Relaxed structures: GaSe

In GaSe, one Ga atom in 14 (site 2 of 2) was replaced by Ge or Hg. All runs used one cell of 28 atoms, in which the atoms and the lattice relaxed.

Ge substituting for Ga (site 2 of 2) in GaSe (R3m), 1 in 14, relaxed in PBE+D3(BJ) (GPAW):
{"group": "R3", "cell": {"a": 10.037, "c": 23.77}, "sites": [["Ga", "3a", 0, 0, 0.3735], ["Ga", "9b", 0.0466, 0.2374, 0.1466], ["Ga", "9b", 0.0468, 0.2387, 0.0433], ["Ga", "9b", 0.1425, 0.713, 0.4799], ["Ga", "9b", 0.1428, 0.7148, 0.3766], ["Ge", "3a", 0, 0, 0.4832], ["Se", "3a", 0, 0, 0.6607], ["Se", "3a", 0, 0, 0.8629], ["Se", "9b", 0.0485, 0.2423, 0.3253], ["Se", "9b", 0.0496, 0.2456, 0.5319], ["Se", "9b", 0.1423, 0.7131, 0.6608], ["Se", "9b", 0.1426, 0.7131, 0.8629]]}

Hg substituting for Ga (site 2 of 2) in GaSe (R3m), 1 in 14, relaxed in PBE+D3(BJ) (GPAW):
{"group": "R3", "cell": {"a": 10.094, "c": 23.41}, "sites": [["Ga", "3a", 0, 0, 0.2028], ["Ga", "9b", 0.0491, 0.8097, 0.8614], ["Ga", "9b", 0.0511, 0.8111, 0.7561], ["Ga", "9b", 0.1355, 0.4263, 0.0898], ["Ga", "9b", 0.1403, 0.4273, 0.1949], ["Hg", "3a", 0, 0, 0.0959], ["Se", "3a", 0, 0, 0.7085], ["Se", "3a", 0, 0, 0.9107], ["Se", "9b", 0.0413, 0.806, 0.3758], ["Se", "9b", 0.0458, 0.8084, 0.5772], ["Se", "9b", 0.1319, 0.4144, 0.7036], ["Se", "9b", 0.1391, 0.4236, 0.9144]]}
